Relaxed structures: InGaAlN3

A uniaxial stress strained InGaAlN3 along [11-20]. Positive strain is tensile. Indices refer to the conventional cell of the ordered crystal (P3m1). The atoms and the rest of the lattice relaxed, so that the only stress is the imposed one.

InGaAlN3 (P3m1), +1.2% uniaxial strain along [11-20], relaxed in PBEsol (VASP):
{"group": "Cm", "cell": {"a": 5.634, "b": 3.305, "c": 16.047, "beta": 90.01}, "sites": [["Al", "2a", 0.3335, 0, 0], ["Al", "2a", 0.5, 0.5, 0.5], ["Ga", "2a", 0.3335, 0, 0.3438], ["Ga", "2a", 0.3338, 0, 0.6557], ["In", "2a", 0.4988, 0.5, 0.1699], ["In", "2a", 0.4991, 0.5, 0.8291], ["N", "2a", 0.3349, 0, 0.5342], ["N", "2a", 0.3351, 0, 0.224], ["N", "2a", 0.3354, 0, 0.8834], ["N", "2a", 0.4985, 0.5, 0.3823], ["N", "2a", 0.4987, 0.5, 0.0338], ["N", "2a", 0.4989, 0.5, 0.6937]]}

InGaAlN3 (P3m1), +2.4% uniaxial strain along [11-20], relaxed in PBEsol (VASP):
{"group": "Cm", "cell": {"a": 5.611, "b": 3.344, "c": 16.01, "beta": 90.02}, "sites": [["Al", "2a", 0, 0, 0.5002], ["Al", "2a", 0.3336, 0, 0.0001], ["Ga", "2a", 0.3336, 0, 0.3439], ["Ga", "2a", 0.3343, 0, 0.6559], ["In", "2a", 0.4976, 0.5, 0.1702], ["In", "2a", 0.4981, 0.5, 0.8294], ["N", "2a", 0.3364, 0, 0.534], ["N", "2a", 0.3369, 0, 0.2237], ["N", "2a", 0.3374, 0, 0.8832], ["N", "2a", 0.497, 0.5, 0.3822], ["N", "2a", 0.4974, 0.5, 0.0337], ["N", "2a", 0.4977, 0.5, 0.6936]]}

InGaAlN3 (P3m1), +3.6% uniaxial strain along [11-20], relaxed in PBEsol (VASP):
{"group": "Cm", "cell": {"a": 5.587, "b": 3.383, "c": 15.971, "beta": 90.03}, "sites": [["Al", "2a", 0, 0, 0.5003], ["Al", "2a", 0.3337, 0, 0.0002], ["Ga", "2a", 0.3337, 0, 0.344], ["Ga", "2a", 0.3346, 0, 0.656], ["In", "2a", 0.4965, 0.5, 0.1704], ["In", "2a", 0.4971, 0.5, 0.8297], ["N", "2a", 0.338, 0, 0.5339], ["N", "2a", 0.3389, 0, 0.2234], ["N", "2a", 0.3396, 0, 0.8829], ["N", "2a", 0.4954, 0.5, 0.382], ["N", "2a", 0.4961, 0.5, 0.0336], ["N", "2a", 0.4964, 0.5, 0.6935]]}

InGaAlN3 (P3m1), +3.6% uniaxial strain along [11-20], other dimensions held, relaxed in PBEsol (VASP):
{"group": "Cm", "cell": {"a": 5.656, "b": 3.383, "c": 16.084, "beta": 90.0}, "sites": [["Al", "2a", 0.0001, 0, 0.5001], ["Al", "2a", 0.3335, 0, 0], ["Ga", "2a", 0.3336, 0, 0.3438], ["Ga", "2a", 0.3339, 0, 0.656], ["In", "2a", 0.4977, 0.5, 0.1706], ["In", "2a", 0.4979, 0.5, 0.8299], ["N", "2a", 0.3365, 0, 0.534], ["N", "2a", 0.3375, 0, 0.2233], ["N", "2a", 0.3377, 0, 0.8829], ["N", "2a", 0.4969, 0.5, 0.382], ["N", "2a", 0.4973, 0.5, 0.6936], ["N", "2a", 0.4973, 0.5, 0.0337]]}
